Relaxed structures: Mo3N2

One point defect at a time was put into Mo3N2: Mo vacancy; Mo interstitial. The perfect cell has 30 atoms. Its lattice was held, and the atoms relaxed.

Mo3N2 (C2/c), relaxed in r2SCAN:
{"group": "C2/c", "cell": {"a": 8.669, "b": 5.005, "c": 5.969, "beta": 118.95}, "sites": [["Mo", "4e", 0, 0.0834, 0.25], ["Mo", "8f", 0.1668, 0.4167, 0.7499], ["N", "8f", 0.0876, 0.25, 0.0127]]}

Mo3N2 (C2/c), relaxed in PBEsol:
{"group": "C2/c", "cell": {"a": 8.645, "b": 4.991, "c": 5.908, "beta": 119.19}, "sites": [["Mo", "4e", 0, 0.0817, 0.25], ["Mo", "8f", 0.1659, 0.4158, 0.7499], ["N", "8f", 0.0878, 0.25, 0.0132]]}

A neutral Mo vacancy in Mo3N2 (C2/c), 30-atom cell, relaxed in r2SCAN:
29
Lattice="2.5025 1.4448 5.2231 -5.005 -2.8897 5.2231 7.5076 -4.3345 0" pbc="T T T"
N 2.484 -1.442 0.052
N 7.488 -4.331 2.571
N -0.001 -2.865 2.689
N 5.036 -2.939 2.733
Mo 3.349 0.018 3.823
Mo 3.304 -5.795 3.889
Mo 0.844 -4.313 3.919
Mo -1.68 -2.908 3.922
Mo 3.345 -2.908 3.927
Mo 8.324 -2.886 3.944
Mo 0.848 -1.412 3.916
Mo 5.831 -1.423 3.911
Mo 5.864 -4.371 4.006
N 4.927 -5.815 5.12
N 2.525 -1.422 5.124
N 2.493 -4.35 5.283
N 7.55 -4.285 5.292
Mo 1.655 -5.783 6.544
Mo -0.844 -4.363 6.546
Mo 4.176 -4.36 6.525
Mo -3.348 -2.881 6.514
Mo 6.684 -2.855 6.53
Mo 4.171 -1.444 6.511
Mo 1.707 0.021 6.497
Mo 1.72 -2.911 6.566
N 0.047 -2.93 7.773
N 4.999 -2.89 7.754
N 4.93 -5.782 7.911
N 2.504 -4.288 10.372

A neutral Mo vacancy in Mo3N2 (C2/c), 30-atom cell, relaxed in PBEsol:
29
Lattice="2.4955 1.4408 5.1575 -4.9909 -2.8815 5.1575 7.4864 -4.3223 0" pbc="T T T"
N 2.478 -1.434 0.056
N 7.469 -4.317 2.534
N 0 -2.86 2.658
N 5.018 -2.924 2.694
Mo 3.293 -5.775 3.842
Mo 3.342 0.018 3.783
Mo 0.847 -4.307 3.868
Mo -1.68 -2.9 3.871
Mo 3.327 -2.903 3.875
Mo 8.298 -2.886 3.895
Mo 0.84 -1.404 3.868
Mo 5.81 -1.41 3.859
Mo 5.848 -4.353 3.95
N 4.924 -5.793 5.057
N 2.516 -1.419 5.064
N 2.489 -4.339 5.22
N 7.521 -4.287 5.232
Mo 4.171 -4.356 6.438
Mo -3.333 -2.866 6.435
Mo 6.671 -2.849 6.447
Mo 4.155 -1.439 6.432
Mo 1.702 0.013 6.42
Mo 1.644 -5.768 6.459
Mo -0.833 -4.351 6.464
Mo 1.715 -2.895 6.481
N 0.037 -2.907 7.668
N 4.984 -2.886 7.654
N 4.925 -5.768 7.81
N 2.495 -4.283 10.243

A neutral Mo interstitial in Mo3N2 (C2/c), 30-atom cell, relaxed in r2SCAN:
31
Lattice="2.5025 1.4448 5.2231 -5.005 -2.8897 5.2231 7.5076 -4.3345 0" pbc="T T T"
N 7.547 -4.226 2.394
N 5.048 -2.786 2.596
N -0.04 -2.695 2.576
Mo 5.916 -4.352 3.731
Mo 3.234 -2.757 3.71
Mo 3.389 -5.683 3.789
Mo 8.479 -2.872 3.847
Mo -1.64 -2.811 3.781
Mo 0.851 -1.287 3.789
Mo 3.416 0.108 3.797
Mo 0.932 -4.086 3.868
Mo 5.423 -1.983 4.718
N 5.052 -5.676 5.034
N 2.516 -1.22 5.002
N 2.646 -4.189 5.121
N -2.452 -4.221 5.184
N 7.555 -4.221 5.183
Mo 1.613 -2.663 6.141
Mo 1.779 -5.793 6.197
Mo -0.762 -4.273 6.4
Mo 4.216 -4.225 6.4
Mo -3.278 -2.8 6.424
Mo -0.78 -1.357 6.377
Mo 1.693 0.144 6.4
Mo 6.791 -2.899 6.604
Mo 4.164 -1.19 6.66
N 0.038 -2.783 7.617
N 4.968 -2.848 7.68
N 5.053 -5.675 7.767
Mo 1.67 -4.149 8.083
N 2.553 -4.227 10.204

A neutral Mo interstitial in Mo3N2 (C2/c), 30-atom cell, relaxed in PBEsol:
31
Lattice="2.4955 1.4408 5.1575 -4.9909 -2.8815 5.1575 7.4864 -4.3223 0" pbc="T T T"
N 7.527 -4.213 2.365
N -0.055 -2.697 2.548
N 5.044 -2.768 2.586
Mo 3.374 -5.658 3.741
Mo 5.909 -4.344 3.69
Mo -1.642 -2.816 3.744
Mo 3.228 -2.758 3.664
Mo 0.848 -1.283 3.741
Mo 3.421 0.107 3.738
Mo 0.935 -4.081 3.818
Mo 8.455 -2.874 3.792
Mo 5.413 -1.972 4.663
N 2.524 -1.208 4.934
N 5.032 -5.662 4.975
N -2.446 -4.218 5.124
N 2.624 -4.172 5.064
N 7.532 -4.21 5.118
Mo 1.763 -5.783 6.106
Mo 1.623 -2.631 6.07
Mo -0.752 -4.274 6.32
Mo 4.204 -4.214 6.32
Mo -3.267 -2.782 6.339
Mo -0.787 -1.351 6.301
Mo 1.69 0.14 6.32
Mo 6.783 -2.885 6.533
Mo 4.123 -1.188 6.57
N 0.046 -2.779 7.516
N 4.957 -2.825 7.576
N 5.044 -5.655 7.664
Mo 1.658 -4.14 7.976
N 2.531 -4.219 10.053
